Relaxed structures: BaSr2Ru3O9

In BaSr2Ru3O9, every Ru atom was replaced by Zr, Sn or Ta. Each began in the structure of BaSr2Ru3O9, and the atoms and the lattice relaxed within its symmetry.

BaSr2Ta3O9 (Cmmm), held on the lattice of BaSr2Ru3O9, relaxed in PBE (VASP):
{"group": "Cmmm", "cell": {"a": 5.638, "b": 16.906, "c": 4.003}, "sites": [["Ba", "2d", 0, 0, 0.5], ["O", "2c", 0, 0.5, 0.5], ["O", "4e", 0.25, 0.25, 0], ["O", "4j", 0, 0.1693, 0.5], ["O", "8p", 0.2457, 0.4147, 0], ["Sr", "4j", 0, 0.3331, 0.5], ["Ta", "2b", 0, 0.5, 0], ["Ta", "4i", 0, 0.1675, 0]]}
